AlPt2Ga (I4/mmm)

AlPt2Ga was modelled from MgPt2Ga (Fmmm) by replacing Mg by Al.

Method
Our DFT code relaxed the cell in r2SCAN, with our DFT code's soft PAW datasets, plane waves to 500 eV, Gaussian smearing of 0.1 eV. A copy was also relaxed with PBEsol (our DFT code).

Computing times, on virtual CPUs of a shared AMD EPYC server
Method | k-points | One run
r2SCAN (our DFT code) | 11×11×11 | 34 s on 1 CPU
PBEsol (our DFT code) | 11×11×11 | 27 s on 1 CPU
MS2 (VASP) | 11×11×11 | not given
mBEEF (VASP) | 11×11×11 | not given
HSE06 (our DFT code) | 9×9×9 | 33 s on 4 CPUs
HISS (our DFT code) | 9×9×9 | 35 s on 4 CPUs
One run is the wall time to compute the 4-atom cell from scratch, at fixed geometry with those k-points, plus any analysis of its bands, orbitals and charges, which differs between methods.

The cell's proportions changed by 27% as it relaxed. To within 0.02 Å, the relaxed crystal has the higher symmetry Fm-3m. A machine-learned potential finds that this structure, once disturbed, distorts and gains at least 20 meV per atom. In a test of crystals so near a higher symmetry, about one in twenty had stopped over 1 meV per atom short of its minimum. The plasma energy is the unscreened one, from the bands' slopes on the Fermi surface, which was sampled on a fine grid of its own, and not on the k-mesh. It is not the plasmon's energy, which is shifted by transitions between bands. Among metals that have been measured, Drude fits to optical data mostly come within 10% of such values for simple and noble metals. They are up to about 40% lower for transition metals and their compounds, and lower still for strongly correlated ones. The mean over directions is a root mean square. Spin-orbit coupling can matter with Pt: in tests on metals with 5d elements, it lowered the plasma energy by 5% typically and 17% at most. The product ρλ of resistivity and mean free path follows from the Fermi surface alone, which was sampled on a fine grid of its own, and not on the k-mesh. It assumes one mean free path λ for all electrons, and gives neither ρ nor λ by itself. The smaller it is, the less resistivity a thin film's or wire's surfaces add. As a guide to real films it is rough: among metals that have been measured, fits to resistivity against thickness match it for some, and are larger for most, at times tenfold. The mean over directions is a harmonic one. Spin-orbit coupling can matter with Pt: in tests on W and Pt, it raised ρλ by 10 to 25%.

Structure
The crystal is tetragonal (I4/mmm). Its primitive cell in fractional coordinates:
a, b, c = 4.355, 4.355, 4.355 Å; α, β, γ = 60°, 60°, 60.01°
Al 0 0 0
Ga 0.5 0.5 0.5
Pt 0.25 0.25 0.25
Pt 0.75 0.75 0.75

Stability
At 0 K, PBEsol finds almost no stiffness against one strain.

Properties
Method | Formation energy (eV/atom) | Volume per atom (Å³) | Drude plasma energy (mean over directions), in eV | Resistivity times mean free path, ρλ (mean over directions), in 10⁻¹⁶ Ω m²
r2SCAN | −0.731 | 14.60 | 8.07 | 7.9
PBEsol | −0.710 | 14.50 | 7.79 | 7.8

It has no band gap in r2SCAN. It has none in HSE06 or HISS either.